Relaxed structures: Au3In2

The crystal structure of Au3In2 was changed from P-3m1 to Fddd or R-3m. The composition was held, and the atoms and the lattice relaxed within each structure's symmetry.

Au3In2 (P-3m1), unstable to distortion according to a learned potential, relaxed in LDA (GPAW):
{"group": "P-3m1", "cell": {"a": 4.546, "c": 5.64}, "sites": [["Au", "1a", 0, 0, 0], ["Au", "2d", "1/3", "2/3", 0.1909], ["In", "2d", "1/3", "2/3", 0.6763]]}

Au3In2 (P-3m1), unstable to distortion according to a learned potential, relaxed in r2SCAN-L (VASP):
{"group": "P-3m1", "cell": {"a": 4.671, "c": 5.804}, "sites": [["Au", "1a", 0, 0, 0], ["Au", "2d", "1/3", "2/3", 0.196], ["In", "2d", "1/3", "2/3", 0.6804]]}

Au3In2 (Fddd), unstable to distortion according to a learned potential, relaxed in PBEsol (Quantum ESPRESSO) (doubtful: it relaxed to a cell whose proportions differ from the given one's by over 8%):
{"group": "Fddd", "origin": 2, "cell": {"a": 3.776, "b": 9.606, "c": 22.478}, "sites": [["Au", "8a", 0.125, 0.125, 0.125], ["Au", "16g", 0.125, 0.125, 0.5272], ["In", "16g", 0.125, 0.125, 0.3181]]}

Au3In2 (Fddd), unstable to distortion according to a learned potential, relaxed in r2SCAN-L (VASP):
{"group": "Fddd", "origin": 2, "cell": {"a": 4.051, "b": 9.692, "c": 22.348}, "sites": [["Au", "8b", 0.125, 0.125, 0.625], ["Au", "16g", 0.125, 0.125, 0.0259], ["In", "16g", 0.125, 0.125, 0.4319]]}

Au3In2 (R-3m), unstable to distortion according to a learned potential, relaxed in PBEsol (Quantum ESPRESSO):
{"group": "R-3m", "cell": {"a": 3.909, "c": 24.359}, "sites": [["Au", "3a", 0, 0, 0], ["Au", "6c", 0, 0, 0.1986], ["In", "6c", 0, 0, 0.4023]]}

Au3In2 (R-3m), unstable to distortion according to a learned potential, relaxed in LDA (GPAW):
{"group": "R-3m", "cell": {"a": 3.869, "c": 24.193}, "sites": [["Au", "3a", 0, 0, 0], ["Au", "6c", 0, 0, 0.1993], ["In", "6c", 0, 0, 0.4019]]}

Au3In2 (R-3m), unstable to distortion according to a learned potential, relaxed in r2SCAN-L (VASP):
{"group": "R-3m", "cell": {"a": 4.0, "c": 24.781}, "sites": [["Au", "3a", 0, 0, 0], ["Au", "6c", 0, 0, 0.1991], ["In", "6c", 0, 0, 0.4023]]}
